Tetragonal Hf4CuZn from first principles

The starting structure is a calculated one from the Alexandria database (agm003756963).

How was it computed?
r2SCAN: meta-GGA DFT (our DFT code), gave the structure
HSE06: hybrid DFT (our DFT code), at the r2SCAN geometry
PBEsol: plane-wave DFT (our DFT code), relaxed for itself
PET-OMat-S: machine-learned potential, relaxed for itself

Computing times, on virtual CPUs of a shared AMD EPYC server
Method | k-points | One run
r2SCAN (our DFT code) | 5×5×7 | 95 s on 1 CPU
r2SCAN (VASP) | 5×5×7 | not given
PBEsol (our DFT code) | 5×5×7 | 53 s on 1 CPU
HSE06 (our DFT code) | 5×5×7 | 86 s on 12 CPUs
PET-OMat-S | n/a | under 1 s on 1 CPU
One run is the wall time to compute the 12-atom cell from scratch, at fixed geometry with those k-points, plus any analysis of its bands, orbitals and charges, which differs between methods.

HSE06 tends to make a metal's bands too wide and its moments too large, so a GGA is often nearer to measurement. The density of states is a broadened average over interpolated bands, and can be 20% or more from the value at the Fermi level itself.

Where are the atoms?
The crystal is tetragonal (P4/mcc). Its primitive cell in POSCAR format:
Hf4CuZn
1.0
6.7974 0 0
0 6.7974 0
0 0 4.8822
Cu Zn Hf
2 2 8
Direct
0 0 0.25
0 0 0.75
0.5 0.5 0.25
0.5 0.5 0.75
0.15 0.3432 0
0.85 0.6568 0
0.6568 0.15 0
0.3432 0.85 0
0.15 0.6568 0.5
0.85 0.3432 0.5
0.6568 0.85 0.5
0.3432 0.15 0.5

What does the calculation predict?
Property | Method and value
Formation energy (eV/atom) | r2SCAN gives −0.112, PBEsol gives −0.113, PET-OMat-S gives −0.099
Volume per atom (Å³) | r2SCAN gives 18.80, PBEsol gives 18.32, PET-OMat-S gives 19.01
Bulk modulus (GPa) | PBEsol gives 124, PET-OMat-S gives 106
Density of states within 0.4 eV of E_F (states/eV per atom) | r2SCAN gives 1.04, HSE06 gives 0.83, PBEsol gives 1.12
Highest phonon at Γ (cm⁻¹) | PBEsol gives 286, PET-OMat-S gives 284

It has no band gap in r2SCAN, and the states at the Fermi level are mainly Hf d. It has none in HSE06 either.

What is known of its stability?
At 0 K, PBEsol finds no imaginary vibration at the zone centre.